Relaxed structures: Co3NiSi8

In Co3NiSi8, every Ni atom was replaced by Pd, Ir or Pt. Each began in the structure of Co3NiSi8, and the atoms and the lattice relaxed within its symmetry.

Co3PtSi8 (C2/m), held on the lattice of Co3NiSi8, relaxed in PBEsol:
{"group": "C2/m", "cell": {"a": 12.48, "b": 3.764, "c": 6.519, "beta": 100.11}, "sites": [["Co", "2a", 0, 0, 0], ["Co", "4i", 0.2481, 0.5, 0.2467], ["Pt", "2d", 0, 0.5, 0.5], ["Si", "4i", 0.0661, 0.5, 0.1702], ["Si", "4i", 0.0706, 0, 0.7104], ["Si", "4i", 0.1884, 0, 0.0639], ["Si", "4i", 0.1983, 0.5, 0.5671]]}
